Relaxed structures: W2SSe3

One point defect at a time was put into W2SSe3: Se vacancy (site 1 of 3); W vacancy (next to 6 Se); Se-on-W antisite (next to 6 Se). The perfect cell has 24 atoms. Its lattice was held, and the atoms relaxed.

A neutral Se vacancy (site 1 of 3) in W2SSe3 (P3m1), 24-atom cell, relaxed in r2SCAN+D3(BJ):
{"group": "P3m1", "cell": {"a": 6.526, "c": 12.911}, "sites": [["S", "1c", "2/3", "1/3", 0.8758], ["S", "3d", 0.1664, 0.3327, 0.8758], ["Se", "1a", 0, 0, 0.3815], ["Se", "1c", "2/3", "1/3", 0.6277], ["Se", "3d", 0.0059, 0.503, 0.3733], ["Se", "3d", 0.1669, 0.3337, 0.6276], ["Se", "3d", 0.5003, 0.0006, 0.1169], ["W", "1a", 0, 0, 0.7581], ["W", "1c", "2/3", "1/3", 0.2455], ["W", "3d", 0, 0.5, 0.7584], ["W", "3d", 0.1585, 0.3169, 0.2465]]}

A neutral Se vacancy (site 1 of 3) in W2SSe3 (P3m1), 24-atom cell, relaxed in rVV10:
{"group": "P3m1", "cell": {"a": 6.631, "c": 13.01}, "sites": [["S", "1c", "2/3", "1/3", 0.8771], ["S", "3d", 0.1664, 0.3327, 0.8771], ["Se", "1a", 0, 0, 0.3836], ["Se", "1c", "2/3", "1/3", 0.6266], ["Se", "3d", 0.0058, 0.5029, 0.3742], ["Se", "3d", 0.1669, 0.3337, 0.6266], ["Se", "3d", 0.5001, 0.0003, 0.115], ["W", "1a", 0, 0, 0.7586], ["W", "1c", "2/3", "1/3", 0.245], ["W", "3d", 0, 0.5, 0.759], ["W", "3d", 0.1575, 0.315, 0.246]]}

A neutral W vacancy (next to 6 Se) in W2SSe3 (P3m1), 24-atom cell, spin-polarized, relaxed in r2SCAN+D3(BJ):
{"group": "P3m1", "cell": {"a": 6.526, "c": 12.911}, "sites": [["S", "1c", "2/3", "1/3", 0.8745], ["S", "3d", 0.1667, 0.3334, 0.8748], ["Se", "1a", 0, 0, 0.1222], ["Se", "1a", 0, 0, 0.3713], ["Se", "1c", "2/3", "1/3", 0.6267], ["Se", "3d", 0.1666, 0.3332, 0.6265], ["Se", "3d", 0.5013, 0.0026, 0.3772], ["Se", "3d", 0.502, 0.004, 0.1176], ["W", "1a", 0, 0, 0.7574], ["W", "3d", 0.0002, 0.5001, 0.7573], ["W", "3d", 0.1741, 0.3482, 0.2468]]}

A neutral W vacancy (next to 6 Se) in W2SSe3 (P3m1), 24-atom cell, spin-polarized, relaxed in rVV10:
{"group": "P3m1", "cell": {"a": 6.631, "c": 13.01}, "sites": [["S", "1c", "2/3", "1/3", 0.8757], ["S", "3d", 0.1667, 0.3334, 0.8761], ["Se", "1a", 0, 0, 0.1211], ["Se", "1a", 0, 0, 0.3718], ["Se", "1c", "2/3", "1/3", 0.6257], ["Se", "3d", 0.1665, 0.3331, 0.6254], ["Se", "3d", 0.5017, 0.0035, 0.3788], ["Se", "3d", 0.5023, 0.0047, 0.1155], ["W", "1a", 0, 0, 0.758], ["W", "3d", 0.0002, 0.5001, 0.7578], ["W", "3d", 0.175, 0.3501, 0.2465]]}
